Relaxed structures: Hf2MoSi2

In Hf2MoSi2, a fraction x of the Hf atoms was replaced by Zr. Every composition used one cell of 10 atoms with 4 of these sites, and the atoms and the lattice relaxed.

Hf2MoSi2 (P4/mbm), relaxed in LDA (Quantum ESPRESSO):
{"group": "P4/mbm", "cell": {"a": 6.575, "c": 3.696}, "sites": [["Hf", "4g", 0.1745, 0.6745, 0], ["Mo", "2b", 0, 0, 0.5], ["Si", "4h", 0.1279, 0.3721, 0.5]]}

Hf2MoSi2 (P4/mbm), relaxed in OFR2 (VASP):
{"group": "P4/mbm", "cell": {"a": 6.624, "c": 3.728}, "sites": [["Hf", "4g", 0.1744, 0.6744, 0], ["Mo", "2b", 0, 0, 0.5], ["Si", "4h", 0.1277, 0.3723, 0.5]]}

Hf2MoSi2 (P4/mbm), relaxed in HISS (our DFT code):
{"group": "P4/mbm", "cell": {"a": 6.629, "c": 3.739}, "sites": [["Hf", "4g", 0.1751, 0.6751, 0], ["Mo", "2b", 0, 0, 0.5], ["Si", "4h", 0.1271, 0.3729, 0.5]]}

Hf2MoSi2 (P4/mbm), relaxed in HSE06 (our DFT code):
{"group": "P4/mbm", "cell": {"a": 6.645, "c": 3.754}, "sites": [["Hf", "4g", 0.1747, 0.6747, 0], ["Mo", "2b", 0, 0, 0.5], ["Si", "4h", 0.1277, 0.3723, 0.5]]}

Hf3ZrMo2Si4 (Amm2), relaxed in PBEsol (our DFT code):
{"group": "Amm2", "cell": {"a": 3.733, "b": 9.377, "c": 9.385}, "sites": [["Hf", "2a", 0, 0, 0.3252], ["Hf", "4d", 0, 0.1742, 0.0003], ["Mo", "4e", 0.5, 0.2491, 0.2501], ["Si", "2b", 0.5, 0, 0.1281], ["Si", "2b", 0.5, 0, 0.8728], ["Si", "4e", 0.5, 0.1285, 0.4994], ["Zr", "2a", 0, 0, 0.6743]]}

Hf3ZrMo2Si4 (Amm2), relaxed in r2SCAN+SOC (our DFT code):
{"group": "Amm2", "cell": {"a": 3.758, "b": 9.422, "c": 9.436}, "sites": [["Hf", "2a", 0, 0, 0.3248], ["Hf", "4d", 0, 0.1744, 0.0004], ["Mo", "4e", 0.5, 0.2491, 0.2501], ["Si", "2b", 0.5, 0, 0.1277], ["Si", "2b", 0.5, 0, 0.8737], ["Si", "4e", 0.5, 0.128, 0.4991], ["Zr", "2a", 0, 0, 0.6746]]}

Hf3ZrMo2Si4 (Amm2), relaxed in HISS (our DFT code):
{"group": "Amm2", "cell": {"a": 3.747, "b": 9.389, "c": 9.395}, "sites": [["Hf", "2a", 0, 0, 0.3245], ["Hf", "4d", 0, 0.175, 0.0002], ["Mo", "4e", 0.5, 0.2492, 0.2501], ["Si", "2b", 0.5, 0, 0.1271], ["Si", "2b", 0.5, 0, 0.8736], ["Si", "4e", 0.5, 0.1274, 0.4996], ["Zr", "2a", 0, 0, 0.675]]}

HfZrMoSi2 (Cmmm), relaxed in PBEsol (our DFT code):
{"group": "Cmmm", "cell": {"a": 9.391, "b": 9.406, "c": 3.742}, "sites": [["Hf", "4g", 0.1742, 0, 0], ["Mo", "4f", 0.25, 0.25, 0.5], ["Si", "4h", 0.1288, 0.5, 0.5], ["Si", "4j", 0, 0.1273, 0.5], ["Zr", "4i", 0, 0.3252, 0]]}

HfZrMoSi2 (Cmmm), relaxed in LDA (Quantum ESPRESSO):
{"group": "Cmmm", "cell": {"a": 9.331, "b": 9.342, "c": 3.715}, "sites": [["Hf", "4g", 0.1744, 0, 0], ["Mo", "4f", 0.25, 0.25, 0.5], ["Si", "4h", 0.1287, 0.5, 0.5], ["Si", "4j", 0, 0.1271, 0.5], ["Zr", "4i", 0, 0.325, 0]]}

HfZrMoSi2 (Cmmm), relaxed in OFR2 (VASP):
{"group": "Cmmm", "cell": {"a": 9.4, "b": 9.42, "c": 3.753}, "sites": [["Hf", "4g", 0.1743, 0, 0], ["Mo", "4f", 0.25, 0.25, 0.5], ["Si", "4h", 0.1286, 0.5, 0.5], ["Si", "4j", 0, 0.1268, 0.5], ["Zr", "4i", 0, 0.325, 0]]}

HfZrMoSi2 (Cmmm), relaxed in r2SCAN+SOC (our DFT code):
{"group": "Cmmm", "cell": {"a": 9.437, "b": 9.464, "c": 3.772}, "sites": [["Hf", "4g", 0.1743, 0, 0], ["Mo", "4f", 0.25, 0.25, 0.5], ["Si", "4h", 0.1285, 0.5, 0.5], ["Si", "4j", 0, 0.1265, 0.5], ["Zr", "4i", 0, 0.3248, 0]]}

HfZrMoSi2 (Cmmm), relaxed in HISS (our DFT code):
{"group": "Cmmm", "cell": {"a": 9.403, "b": 9.413, "c": 3.757}, "sites": [["Hf", "4g", 0.175, 0, 0], ["Mo", "4f", 0.25, 0.25, 0.5], ["Si", "4h", 0.1277, 0.5, 0.5], ["Si", "4j", 0, 0.1265, 0.5], ["Zr", "4i", 0, 0.3246, 0]]}

HfZrMoSi2 (Cmmm), relaxed in HSE06 (our DFT code):
{"group": "Cmmm", "cell": {"a": 9.426, "b": 9.43, "c": 3.769}, "sites": [["Hf", "4g", 0.1747, 0, 0], ["Mo", "4f", 0.25, 0.25, 0.5], ["Si", "4h", 0.1282, 0.5, 0.5], ["Si", "4j", 0, 0.1272, 0.5], ["Zr", "4i", 0, 0.325, 0]]}

HfZr3Mo2Si4 (Amm2), relaxed in PBEsol (our DFT code):
{"group": "Amm2", "cell": {"a": 3.751, "b": 9.421, "c": 9.414}, "sites": [["Hf", "2a", 0, 0, 0.8252], ["Mo", "4e", 0.5, 0.2492, 0.7501], ["Si", "2b", 0.5, 0, 0.3721], ["Si", "2b", 0.5, 0, 0.6289], ["Si", "4e", 0.5, 0.1276, 0.9994], ["Zr", "2a", 0, 0, 0.1742], ["Zr", "4d", 0, 0.1748, 0.5003]]}

HfZr3Mo2Si4 (Amm2), relaxed in r2SCAN+SOC (our DFT code):
{"group": "Amm2", "cell": {"a": 3.785, "b": 9.479, "c": 9.466}, "sites": [["Hf", "2a", 0, 0, 0.825], ["Mo", "4e", 0.5, 0.2491, 0.7501], ["Si", "2b", 0.5, 0, 0.3728], ["Si", "2b", 0.5, 0, 0.6287], ["Si", "4e", 0.5, 0.1269, 0.999], ["Zr", "2a", 0, 0, 0.1744], ["Zr", "4d", 0, 0.1751, 0.5004]]}

HfZr3Mo2Si4 (Amm2), relaxed in HISS (our DFT code):
{"group": "Amm2", "cell": {"a": 3.765, "b": 9.428, "c": 9.423}, "sites": [["Hf", "2a", 0, 0, 0.8246], ["Mo", "4e", 0.5, 0.2492, 0.7501], ["Si", "2b", 0.5, 0, 0.373], ["Si", "2b", 0.5, 0, 0.6278], ["Si", "4e", 0.5, 0.1267, 0.9995], ["Zr", "2a", 0, 0, 0.1749], ["Zr", "4d", 0, 0.1754, 0.5002]]}

Zr2MoSi2 (P4/mbm), relaxed in OFR2 (VASP):
{"group": "P4/mbm", "cell": {"a": 6.684, "c": 3.778}, "sites": [["Mo", "2b", 0, 0, 0.5], ["Si", "4h", 0.1276, 0.3724, 0.5], ["Zr", "4g", 0.1749, 0.6749, 0]]}

Zr2MoSi2 (P4/mbm), relaxed in r2SCAN+SOC (our DFT code):
{"group": "P4/mbm", "cell": {"a": 6.713, "c": 3.798}, "sites": [["Mo", "2b", 0, 0, 0.5], ["Si", "4h", 0.1274, 0.3726, 0.5], ["Zr", "4g", 0.175, 0.675, 0]]}

Zr2MoSi2 (P4/mbm), relaxed in HISS (our DFT code):
{"group": "P4/mbm", "cell": {"a": 6.676, "c": 3.774}, "sites": [["Mo", "2b", 0, 0, 0.5], ["Si", "4h", 0.1271, 0.3729, 0.5], ["Zr", "4g", 0.1753, 0.6753, 0]]}

Zr2MoSi2 (P4/mbm), relaxed in HSE06 (our DFT code):
{"group": "P4/mbm", "cell": {"a": 6.689, "c": 3.783}, "sites": [["Mo", "2b", 0, 0, 0.5], ["Si", "4h", 0.1277, 0.3723, 0.5], ["Zr", "4g", 0.175, 0.675, 0]]}
